Relaxed structures: CdSnAsSb

A uniaxial stress strained CdSnAsSb along [0001]. Positive strain is tensile. Indices refer to the conventional cell of the ordered crystal (R3m). The atoms and the rest of the lattice relaxed, so that the only stress is the imposed one.

CdSnAsSb (R3m), relaxed in PBEsol+D3(BJ) (VASP):
{"group": "R3m", "cell": {"a": 4.407, "c": 21.329}, "sites": [["As", "3a", 0, 0, 0.3524], ["Cd", "3a", 0, 0, 0.0002], ["Sb", "3a", 0, 0, 0.8653], ["Sn", "3a", 0, 0, 0.4726]]}

CdSnAsSb (R3m), relaxed in rSCAN (VASP):
{"group": "R3m", "cell": {"a": 4.479, "c": 21.915}, "sites": [["As", "3a", 0, 0, 0.6451], ["Cd", "3a", 0, 0, 0.0001], ["Sb", "3a", 0, 0, 0.1365], ["Sn", "3a", 0, 0, 0.5277]]}

CdSnAsSb (R3m), relaxed in OFR2 (VASP):
{"group": "R3m", "cell": {"a": 4.444, "c": 21.658}, "sites": [["As", "3a", 0, 0, 0.354], ["Cd", "3a", 0, 0, 0.9999], ["Sb", "3a", 0, 0, 0.8642], ["Sn", "3a", 0, 0, 0.4725]]}

CdSnAsSb (R3m), relaxed in HSE12 (our DFT code):
{"group": "R3m", "cell": {"a": 4.462, "c": 21.902}, "sites": [["As", "3a", 0, 0, 0.3555], ["Cd", "3a", 0, 0, 0.9998], ["Sb", "3a", 0, 0, 0.8628], ["Sn", "3a", 0, 0, 0.4724]]}

CdSnAsSb (R3m), relaxed in BLYP (SIESTA):
{"group": "R3m", "cell": {"a": 4.622, "c": 22.623}, "sites": [["As", "3a", 0, 0, 0.3539], ["Cd", "3a", 0, 0, 0.0009], ["Sb", "3a", 0, 0, 0.8635], ["Sn", "3a", 0, 0, 0.4723]]}

CdSnAsSb (R3m), +1.5% uniaxial strain along [0001], relaxed in r2SCAN (our DFT code):
{"group": "R3m", "cell": {"a": 4.465, "c": 22.232}, "sites": [["As", "3a", 0, 0, 0.3557], ["Cd", "3a", 0, 0, 0.9999], ["Sb", "3a", 0, 0, 0.8631], ["Sn", "3a", 0, 0, 0.4719]]}

CdSnAsSb (R3m), +1.5% uniaxial strain along [0001], relaxed in PBEsol (our DFT code):
{"group": "R3m", "cell": {"a": 4.436, "c": 21.979}, "sites": [["As", "3a", 0, 0, 0.3544], ["Cd", "3a", 0, 0, 0.9995], ["Sb", "3a", 0, 0, 0.8644], ["Sn", "3a", 0, 0, 0.4722]]}

CdSnAsSb (R3m), +1.5% uniaxial strain along [0001], relaxed in PBEsol+D3(BJ) (VASP):
{"group": "R3m", "cell": {"a": 4.393, "c": 21.65}, "sites": [["As", "3a", 0, 0, 0.6464], ["Cd", "3a", 0, 0, 0.0008], ["Sb", "3a", 0, 0, 0.1347], ["Sn", "3a", 0, 0, 0.5276]]}

CdSnAsSb (R3m), +1.5% uniaxial strain along [0001], relaxed in rSCAN (VASP):
{"group": "R3m", "cell": {"a": 4.468, "c": 22.244}, "sites": [["As", "3a", 0, 0, 0.3558], ["Cd", "3a", 0, 0, 0.9997], ["Sb", "3a", 0, 0, 0.8632], ["Sn", "3a", 0, 0, 0.4719]]}

CdSnAsSb (R3m), +1.5% uniaxial strain along [0001], relaxed in OFR2 (VASP):
{"group": "R3m", "cell": {"a": 4.432, "c": 21.982}, "sites": [["As", "3a", 0, 0, 0.6449], ["Cd", "3a", 0, 0, 0.0007], ["Sb", "3a", 0, 0, 0.136], ["Sn", "3a", 0, 0, 0.5278]]}

CdSnAsSb (R3m), +1.5% uniaxial strain along [0001], relaxed in HSE06 (our DFT code):
{"group": "R3m", "cell": {"a": 4.463, "c": 22.271}, "sites": [["As", "3a", 0, 0, 0.3561], ["Cd", "3a", 0, 0, 0.9999], ["Sb", "3a", 0, 0, 0.8625], ["Sn", "3a", 0, 0, 0.4719]]}

CdSnAsSb (R3m), +1.5% uniaxial strain along [0001], relaxed in HSE12 (our DFT code):
{"group": "R3m", "cell": {"a": 4.452, "c": 22.235}, "sites": [["As", "3a", 0, 0, 0.6436], ["Cd", "3a", 0, 0, 0.0002], ["Sb", "3a", 0, 0, 0.1376], ["Sn", "3a", 0, 0, 0.528]]}

CdSnAsSb (R3m), +1.5% uniaxial strain along [0001], relaxed in BLYP (SIESTA):
{"group": "R3m", "cell": {"a": 4.612, "c": 22.963}, "sites": [["As", "3a", 0, 0, 0.6454], ["Cd", "3a", 0, 0, 0.999], ["Sb", "3a", 0, 0, 0.137], ["Sn", "3a", 0, 0, 0.5282]]}

CdSnAsSb (R3m), +3% uniaxial strain along [0001], relaxed in r2SCAN (our DFT code):
{"group": "R3m", "cell": {"a": 4.455, "c": 22.56}, "sites": [["As", "3a", 0, 0, 0.6435], ["Cd", "3a", 0, 0, 0], ["Sb", "3a", 0, 0, 0.1374], ["Sn", "3a", 0, 0, 0.5286]]}

CdSnAsSb (R3m), +3% uniaxial strain along [0001], relaxed in PBEsol (our DFT code):
{"group": "R3m", "cell": {"a": 4.425, "c": 22.304}, "sites": [["As", "3a", 0, 0, 0.6446], ["Cd", "3a", 0, 0, 0.0009], ["Sb", "3a", 0, 0, 0.1359], ["Sn", "3a", 0, 0, 0.5281]]}

CdSnAsSb (R3m), +3% uniaxial strain along [0001], relaxed in PBEsol+D3(BJ) (VASP):
{"group": "R3m", "cell": {"a": 4.38, "c": 21.97}, "sites": [["As", "3a", 0, 0, 0.6453], ["Cd", "3a", 0, 0, 0.0015], ["Sb", "3a", 0, 0, 0.1348], ["Sn", "3a", 0, 0, 0.5279]]}

CdSnAsSb (R3m), +3% uniaxial strain along [0001], relaxed in rSCAN (VASP):
{"group": "R3m", "cell": {"a": 4.458, "c": 22.573}, "sites": [["As", "3a", 0, 0, 0.6434], ["Cd", "3a", 0, 0, 0.0003], ["Sb", "3a", 0, 0, 0.1373], ["Sn", "3a", 0, 0, 0.5286]]}

CdSnAsSb (R3m), +3% uniaxial strain along [0001], relaxed in OFR2 (VASP):
{"group": "R3m", "cell": {"a": 4.424, "c": 22.307}, "sites": [["As", "3a", 0, 0, 0.6441], ["Cd", "3a", 0, 0, 0.0009], ["Sb", "3a", 0, 0, 0.1364], ["Sn", "3a", 0, 0, 0.5282]]}

CdSnAsSb (R3m), +3% uniaxial strain along [0001], relaxed in HSE06 (our DFT code):
{"group": "R3m", "cell": {"a": 4.455, "c": 22.6}, "sites": [["As", "3a", 0, 0, 0.6431], ["Cd", "3a", 0, 0, 0.9998], ["Sb", "3a", 0, 0, 0.1381], ["Sn", "3a", 0, 0, 0.5286]]}

CdSnAsSb (R3m), +3% uniaxial strain along [0001], relaxed in HSE12 (our DFT code):
{"group": "R3m", "cell": {"a": 4.444, "c": 22.564}, "sites": [["As", "3a", 0, 0, 0.6428], ["Cd", "3a", 0, 0, 0], ["Sb", "3a", 0, 0, 0.1382], ["Sn", "3a", 0, 0, 0.5285]]}

CdSnAsSb (R3m), +3% uniaxial strain along [0001], relaxed in BLYP (SIESTA):
{"group": "R3m", "cell": {"a": 4.602, "c": 23.302}, "sites": [["As", "3a", 0, 0, 0.6446], ["Cd", "3a", 0, 0, 0.9986], ["Sb", "3a", 0, 0, 0.1376], ["Sn", "3a", 0, 0, 0.5286]]}

CdSnAsSb (R3m), +4.5% uniaxial strain along [0001], relaxed in r2SCAN (our DFT code):
{"group": "R3m", "cell": {"a": 4.448, "c": 22.889}, "sites": [["As", "3a", 0, 0, 0.3572], ["Cd", "3a", 0, 0, 0.0005], ["Sb", "3a", 0, 0, 0.8619], ["Sn", "3a", 0, 0, 0.4709]]}

CdSnAsSb (R3m), +4.5% uniaxial strain along [0001], relaxed in PBEsol (our DFT code):
{"group": "R3m", "cell": {"a": 4.415, "c": 22.629}, "sites": [["As", "3a", 0, 0, 0.6437], ["Cd", "3a", 0, 0, 0.001], ["Sb", "3a", 0, 0, 0.1363], ["Sn", "3a", 0, 0, 0.5285]]}

CdSnAsSb (R3m), +4.5% uniaxial strain along [0001], relaxed in PBEsol+D3(BJ) (VASP):
{"group": "R3m", "cell": {"a": 4.367, "c": 22.29}, "sites": [["As", "3a", 0, 0, 0.3558], ["Cd", "3a", 0, 0, 0.9979], ["Sb", "3a", 0, 0, 0.865], ["Sn", "3a", 0, 0, 0.4718]]}

CdSnAsSb (R3m), +4.5% uniaxial strain along [0001], relaxed in rSCAN (VASP):
{"group": "R3m", "cell": {"a": 4.451, "c": 22.901}, "sites": [["As", "3a", 0, 0, 0.3573], ["Cd", "3a", 0, 0, 0.0002], ["Sb", "3a", 0, 0, 0.862], ["Sn", "3a", 0, 0, 0.4709]]}

CdSnAsSb (R3m), +4.5% uniaxial strain along [0001], relaxed in OFR2 (VASP):
{"group": "R3m", "cell": {"a": 4.412, "c": 22.632}, "sites": [["As", "3a", 0, 0, 0.6432], ["Cd", "3a", 0, 0, 0.001], ["Sb", "3a", 0, 0, 0.1368], ["Sn", "3a", 0, 0, 0.5285]]}

CdSnAsSb (R3m), +4.5% uniaxial strain along [0001], relaxed in HSE06 (our DFT code):
{"group": "R3m", "cell": {"a": 4.448, "c": 22.929}, "sites": [["As", "3a", 0, 0, 0.6424], ["Cd", "3a", 0, 0, 0.9991], ["Sb", "3a", 0, 0, 0.1389], ["Sn", "3a", 0, 0, 0.5291]]}

CdSnAsSb (R3m), +4.5% uniaxial strain along [0001], relaxed in HSE12 (our DFT code):
{"group": "R3m", "cell": {"a": 4.437, "c": 22.893}, "sites": [["As", "3a", 0, 0, 0.6422], ["Cd", "3a", 0, 0, 0.9992], ["Sb", "3a", 0, 0, 0.139], ["Sn", "3a", 0, 0, 0.5291]]}

CdSnAsSb (R3m), +4.5% uniaxial strain along [0001], relaxed in BLYP (SIESTA):
{"group": "R3m", "cell": {"a": 4.596, "c": 23.641}, "sites": [["As", "3a", 0, 0, 0.644], ["Cd", "3a", 0, 0, 0.9977], ["Sb", "3a", 0, 0, 0.1386], ["Sn", "3a", 0, 0, 0.5292]]}

CdSnAsSb (R3m), +4.5% uniaxial strain along [0001], other dimensions held, relaxed in r2SCAN (our DFT code):
{"group": "R3m", "cell": {"a": 4.476, "c": 22.889}, "sites": [["As", "3a", 0, 0, 0.6429], ["Cd", "3a", 0, 0, 0.999], ["Sb", "3a", 0, 0, 0.1385], ["Sn", "3a", 0, 0, 0.5291]]}

CdSnAsSb (R3m), +4.5% uniaxial strain along [0001], other dimensions held, relaxed in PBEsol (our DFT code):
{"group": "R3m", "cell": {"a": 4.448, "c": 22.629}, "sites": [["As", "3a", 0, 0, 0.356], ["Cd", "3a", 0, 0, 0.9997], ["Sb", "3a", 0, 0, 0.8633], ["Sn", "3a", 0, 0, 0.4715]]}

CdSnAsSb (R3m), +4.5% uniaxial strain along [0001], other dimensions held, relaxed in PBEsol+D3(BJ) (VASP):
{"group": "R3m", "cell": {"a": 4.407, "c": 22.29}, "sites": [["As", "3a", 0, 0, 0.3555], ["Cd", "3a", 0, 0, 0.9986], ["Sb", "3a", 0, 0, 0.8646], ["Sn", "3a", 0, 0, 0.4719]]}

CdSnAsSb (R3m), +4.5% uniaxial strain along [0001], other dimensions held, relaxed in rSCAN (VASP):
{"group": "R3m", "cell": {"a": 4.479, "c": 22.901}, "sites": [["As", "3a", 0, 0, 0.3572], ["Cd", "3a", 0, 0, 0.0007], ["Sb", "3a", 0, 0, 0.8617], ["Sn", "3a", 0, 0, 0.4709]]}

CdSnAsSb (R3m), +4.5% uniaxial strain along [0001], other dimensions held, relaxed in OFR2 (VASP):
{"group": "R3m", "cell": {"a": 4.444, "c": 22.632}, "sites": [["As", "3a", 0, 0, 0.3566], ["Cd", "3a", 0, 0, 0.9996], ["Sb", "3a", 0, 0, 0.8628], ["Sn", "3a", 0, 0, 0.4715]]}

CdSnAsSb (R3m), +4.5% uniaxial strain along [0001], other dimensions held, relaxed in HSE06 (our DFT code):
{"group": "R3m", "cell": {"a": 4.473, "c": 22.929}, "sites": [["As", "3a", 0, 0, 0.3574], ["Cd", "3a", 0, 0, 0.0014], ["Sb", "3a", 0, 0, 0.8608], ["Sn", "3a", 0, 0, 0.4709]]}

CdSnAsSb (R3m), +4.5% uniaxial strain along [0001], other dimensions held, relaxed in HSE12 (our DFT code):
{"group": "R3m", "cell": {"a": 4.462, "c": 22.893}, "sites": [["As", "3a", 0, 0, 0.3577], ["Cd", "3a", 0, 0, 0.0012], ["Sb", "3a", 0, 0, 0.8607], ["Sn", "3a", 0, 0, 0.4709]]}

CdSnAsSb (R3m), +4.5% uniaxial strain along [0001], other dimensions held, relaxed in BLYP (SIESTA):
{"group": "R3m", "cell": {"a": 4.622, "c": 23.641}, "sites": [["As", "3a", 0, 0, 0.6441], ["Cd", "3a", 0, 0, 0.9971], ["Sb", "3a", 0, 0, 0.139], ["Sn", "3a", 0, 0, 0.5293]]}
